Relaxed structures: TaN

One point defect at a time was put into TaN: N vacancy; Ta vacancy; N interstitial. The perfect cell has 36 atoms. Its lattice was held, and the atoms relaxed.

A neutral N interstitial in TaN (P-6m2), 36-atom cell, relaxed in PBE (Quantum ESPRESSO):
{"group": "R3m", "cell": {"a": 8.849, "c": 17.386}, "sites": [["N", "3a", 0, 0, 0.0527], ["N", "3a", 0, 0, 0.1884], ["N", "3a", 0, 0, 0.2632], ["N", "3a", 0, 0, 0.3984], ["N", "3a", 0, 0, 0.5604], ["N", "3a", 0, 0, 0.7267], ["N", "3a", 0, 0, 0.8914], ["N", "18c", 0.0005, 0.3313, 0.7259], ["N", "18c", 0.0017, 0.3368, 0.8926], ["Ta", "9b", 0.1029, 0.5514, 0.9816], ["Ta", "9b", 0.1031, 0.5515, 0.8032], ["Ta", "9b", 0.1104, 0.5552, 0.1447], ["Ta", "9b", 0.111, 0.5555, 0.6407], ["Ta", "9b", 0.111, 0.5555, 0.4757], ["Ta", "9b", 0.1111, 0.2222, 0.6426]]}
